Orthorhombic CoTaMo4 from first principles

This crystal was built from TiTaMo4 (Cmmm) by replacing Ti by Co.

r2SCAN: meta-GGA DFT (VASP), gave the structure
PBEsol: plane-wave DFT (VASP), relaxed for itself
PBEsol+SOC: plane-wave DFT (VASP), at the r2SCAN geometry
PET-OMat-S: machine-learned potential, relaxed for itself

Computing times, on virtual CPUs of a shared Intel Xeon server
Method | k-points | One run
r2SCAN (VASP) | 10×10×9 | not given
r2SCAN (GPAW) | 10×10×9 | 9.5 min on 8 CPUs
PBEsol (VASP) | 10×10×9 | not given
PBEsol+SOC (VASP) | 10×10×9 | not given
rMS-RPBEl (VASP) | 10×10×9 | not given
PET-OMat-S | n/a | under 1 s on 1 CPU
One run is the wall time to compute the 6-atom cell from scratch, at fixed geometry with those k-points, plus any analysis of its bands, orbitals and charges, which differs between methods.

r2SCAN tends to overstate a metal's moments. The density of states is a broadened average over interpolated bands, and can be 20% or more from the value at the Fermi level itself. Bulk CoTaMo4 was computed with parallel spins. At its relaxed geometry under PBEsol, the lower of two antiparallel starts ends within 15 meV per magnetic atom, so the true order is left open. That test may not hold for r2SCAN, which finds much larger moments.

data_CoTaMo4
_symmetry_space_group_name_H-M 'Cmmm'
_symmetry_Int_Tables_number 65
_cell_length_a 4.466
_cell_length_b 9.36
_cell_length_c 4.435
_cell_angle_alpha 90
_cell_angle_beta 90
_cell_angle_gamma 90
loop_
_atom_site_label
_atom_site_fract_x
_atom_site_fract_y
_atom_site_fract_z
Co1 0 0 0
Mo1 0 0.3297 0
Mo2 0 0.1685 0.5
Ta1 0 0.5 0.5

At 0 K, PET-OMat-S finds no imaginary vibration in a supercell of 48 atoms. In r2SCAN it is unstable against its elements.

Formation energy (eV/atom): r2SCAN gives 0.097, PBEsol gives 0.108, PET-OMat-S gives 0.099
Spin moment per atom (μB): r2SCAN gives 0.40, PBEsol gives 0.30, PBEsol+SOC gives 0.32
Volume per atom (Å³): r2SCAN gives 15.45, PBEsol gives 15.00, PET-OMat-S gives 15.49
Bulk modulus (GPa): PET-OMat-S gives 213
Density of states at E_F (states/eV per atom): r2SCAN gives 0.76, PBEsol gives 1.02, PBEsol+SOC gives 1.02

It has no band gap in r2SCAN, and the states at the Fermi level are mainly Mo d.